Relaxed structures: Ge5Si9

One point defect at a time was put into Ge5Si9: Si vacancy (site 6 of 9); Ge vacancy (site 1 of 5). The perfect cell has 28 atoms. Its lattice was held, and the atoms relaxed.

Ge5Si9 (P1), relaxed in PBE (GPAW):
28
Lattice="-6.5299 1.9725 -0.0022 0 7.89 0 1.1833 3.945 -11.7492" pbc="T T T"
Ge -1.171 7.89 -11.335
Ge -1.171 11.835 -11.335
Ge -3.617 7.89 -10.875
Ge -3.617 11.835 -10.875
Si -4.195 5.918 -9.589
Si -4.195 9.863 -9.589
Si -0.006 3.945 -9.199
Si -0.006 7.89 -9.199
Si -0.624 5.918 -8.008
Si -0.624 9.863 -8.008
Si -2.961 5.917 -7.559
Si -2.961 9.862 -7.559
Si -3.532 3.945 -6.341
Si -3.532 7.89 -6.341
Ge -5.924 7.89 -5.907
Ge -5.924 11.835 -5.907
Si 0.022 3.945 -4.628
Si 0.022 7.89 -4.628
Ge -2.363 3.944 -4.207
Ge -2.363 7.889 -4.207
Si -2.946 1.972 -2.922
Si -2.946 5.917 -2.922
Ge -5.336 5.917 -2.507
Ge -5.336 9.862 -2.507
Si -5.972 3.945 -1.251
Si -5.972 7.89 -1.251
Si -1.771 1.973 -0.87
Si -1.771 5.918 -0.87

A neutral Si vacancy (site 6 of 9) in Ge5Si9 (P1), 28-atom cell, relaxed in PBE (GPAW):
27
Lattice="-6.5299 1.9725 -0.0022 0 7.89 0 1.1833 3.945 -11.7492" pbc="T T T"
Ge -1.175 11.735 -11.471
Ge -1.184 7.905 -11.397
Ge -3.625 7.888 -10.877
Ge -3.647 11.818 -10.92
Si -4.204 5.899 -9.6
Si -4.192 9.872 -9.564
Si -0.034 3.907 -9.259
Si -0.018 7.905 -9.221
Si -0.65 5.904 -8.053
Si -0.635 9.864 -7.994
Si -2.985 5.913 -7.539
Si -2.971 9.9 -7.487
Si -3.536 7.888 -6.298
Si -3.509 3.994 -6.2
Ge 0.571 1.996 -5.861
Ge 0.586 5.904 -5.916
Si -0.011 7.874 -4.606
Si 0.038 3.972 -4.538
Ge -2.402 7.859 -4.11
Ge -2.369 4.125 -3.947
Si -2.952 1.996 -2.895
Ge -5.039 5.917 -2.567
Ge -5.342 9.861 -2.489
Si -5.94 3.996 -1.286
Si -5.972 7.823 -1.341
Si -1.836 5.827 -1.163
Si -1.753 1.956 -0.873

A neutral Ge vacancy (site 1 of 5) in Ge5Si9 (P1), 28-atom cell, spin-polarized, relaxed in PBE (GPAW):
27
Lattice="-6.5299 1.9725 -0.0022 0 7.89 0 1.1833 3.945 -11.7492" pbc="T T T"
Ge -1.166 7.892 -11.32
Ge -1.166 11.921 -11.211
Ge -3.643 7.893 -10.932
Ge -3.647 11.909 -10.83
Si -4.221 9.891 -9.593
Si -4.241 6.007 -9.513
Si -0.033 7.97 -9.137
Si -0.046 4.167 -8.972
Si -0.641 9.963 -7.976
Si -0.678 6.198 -7.625
Si -2.988 9.923 -7.529
Si -3.111 6.143 -7.404
Si -3.561 4.038 -6.346
Si -3.805 8.113 -6.137
Ge -5.935 11.668 -5.894
Si 0.338 7.167 -5.324
Si 0.017 3.83 -4.616
Ge -2.149 7.792 -4.346
Ge -2.361 3.94 -4.2
Si -2.834 9.737 -3.01
Si -2.907 5.942 -2.904
Ge -5.328 9.659 -2.808
Ge -5.318 5.883 -2.509
Si -5.96 3.793 -1.406
Si -5.965 7.872 -1.255
Si -1.755 1.972 -0.891
Si -1.763 5.967 -0.799
